Relaxed structures: TaW2Mo

Films of TaW2Mo with (010) faces were cut to different thicknesses. Each has the bulk's composition, and bare surfaces. Indices refer to the conventional cell of the ordered crystal (Immm). The in-plane lattice was held at the bulk's, and all atoms relaxed.

TaW2Mo (Immm), relaxed in r2SCAN+SOC:
{"group": "Immm", "cell": {"a": 3.188, "b": 4.494, "c": 9.082}, "sites": [["Mo", "2c", 0, 0, 0.5], ["Ta", "2a", 0, 0, 0], ["W", "4j", 0, 0.5, 0.2457]]}

The (010) surface of TaW2Mo (Immm), 4.5 Å film, relaxed in r2SCAN:
8
Lattice="3.1891 0 0 0 9.0791 0 0 0 15.2374" pbc="T T F"
Ta 1.595 4.54 6.455
Mo 1.595 0 6.625
W 0 2.198 6.62
W 0 6.881 6.62
W 1.595 2.341 8.617
Mo 0 4.54 8.612
W 1.595 6.738 8.617
Ta 0 0 8.782

The (010) surface of TaW2Mo (Immm), 4.5 Å film, relaxed in PBEsol:
8
Lattice="3.1717 0 0 0 9.0142 0 0 0 15.2374" pbc="T T F"
Ta 1.586 4.507 6.456
Mo 1.586 0 6.644
W 0 2.187 6.621
W 0 6.827 6.621
W 1.586 2.32 8.617
Mo 0 4.507 8.593
W 1.586 6.694 8.617
Ta 0 0 8.781

The (010) surface of TaW2Mo (Immm), 4.5 Å film, relaxed in r2SCAN+SOC:
8
Lattice="3.1881 0 0 0 9.0818 0 0 0 15.2374" pbc="T T F"
Ta 1.594 4.541 6.458
Mo 1.594 0 6.623
W 0 2.198 6.616
W 0 6.884 6.616
W 1.594 2.343 8.621
Mo 0 4.541 8.614
W 1.594 6.739 8.621
Ta 0 0 8.78

The (010) surface of TaW2Mo (Immm), 6.7 Å film, relaxed in r2SCAN:
12
Lattice="3.1891 0 0 0 9.0791 0 0 0 17.4747" pbc="T T F"
Mo 1.595 0 6.523
Ta 1.595 4.54 6.488
W 0 2.215 6.59
W 0 6.864 6.59
Ta 0 0 8.737
W 1.595 2.301 8.737
Mo 0 4.54 8.737
W 1.595 6.778 8.737
W 0 2.215 10.885
W 0 6.864 10.885
Mo 1.595 0 10.952
Ta 1.595 4.54 10.987

The (010) surface of TaW2Mo (Immm), 6.7 Å film, relaxed in PBEsol:
12
Lattice="3.1717 0 0 0 9.0142 0 0 0 17.4747" pbc="T T F"
Mo 1.586 0 6.542
Ta 1.586 4.507 6.5
W 0 2.202 6.597
W 0 6.812 6.597
Ta 0 0 8.737
W 1.586 2.285 8.737
Mo 0 4.507 8.737
W 1.586 6.729 8.737
Mo 1.586 0 10.933
W 0 2.202 10.877
W 0 6.812 10.877
Ta 1.586 4.507 10.974

The (010) surface of TaW2Mo (Immm), 6.7 Å film, relaxed in r2SCAN+SOC:
12
Lattice="3.1881 0 0 0 9.0818 0 0 0 17.4747" pbc="T T F"
Mo 1.594 0 6.526
Ta 1.594 4.541 6.498
W 0 2.211 6.586
W 0 6.871 6.586
Ta 0 0 8.737
W 1.594 2.301 8.737
Mo 0 4.541 8.737
W 1.594 6.781 8.737
Mo 1.594 0 10.948
W 0 2.211 10.889
W 0 6.871 10.889
Ta 1.594 4.541 10.977

The (010) surface of TaW2Mo (Immm), 8.9 Å film, relaxed in r2SCAN:
16
Lattice="3.1891 0 0 0 9.0791 0 0 0 19.7121" pbc="T T F"
Mo 1.595 0 6.529
Ta 1.595 4.54 6.492
W 0 2.207 6.603
W 0 6.872 6.603
W 1.595 2.293 8.722
Mo 0 4.54 8.713
W 1.595 6.786 8.722
Ta 0 0 8.751
Mo 1.595 0 10.999
W 0 2.246 10.99
Ta 1.595 4.54 10.961
W 0 6.833 10.99
W 1.595 2.333 13.109
W 1.595 6.746 13.109
Ta 0 0 13.22
Mo 0 4.54 13.183

The (010) surface of TaW2Mo (Immm), 8.9 Å film, relaxed in PBEsol:
16
Lattice="3.1717 0 0 0 9.0142 0 0 0 19.7121" pbc="T T F"
Ta 1.586 4.507 6.505
Mo 1.586 0 6.554
W 0 2.194 6.614
W 0 6.82 6.614
W 1.586 2.277 8.731
Mo 0 4.507 8.716
W 1.586 6.738 8.731
Ta 0 0 8.758
Mo 1.586 0 10.996
W 0 2.23 10.982
Ta 1.586 4.507 10.954
W 0 6.784 10.982
W 1.586 2.313 13.098
W 1.586 6.701 13.098
Ta 0 0 13.207
Mo 0 4.507 13.158

The (010) surface of TaW2Mo (Immm), 8.9 Å film, relaxed in r2SCAN+SOC:
16
Lattice="3.1881 0 0 0 9.0818 0 0 0 19.7121" pbc="T T F"
Mo 1.594 0 6.529
Ta 1.594 4.541 6.492
W 0 2.204 6.599
W 0 6.877 6.599
W 1.594 2.296 8.722
Mo 0 4.541 8.71
W 1.594 6.786 8.722
Ta 0 0 8.751
Mo 1.594 0 11.002
W 0 2.245 10.99
Ta 1.594 4.541 10.962
W 0 6.837 10.99
W 1.594 2.337 13.113
W 1.594 6.745 13.113
Ta 0 0 13.22
Mo 0 4.541 13.183
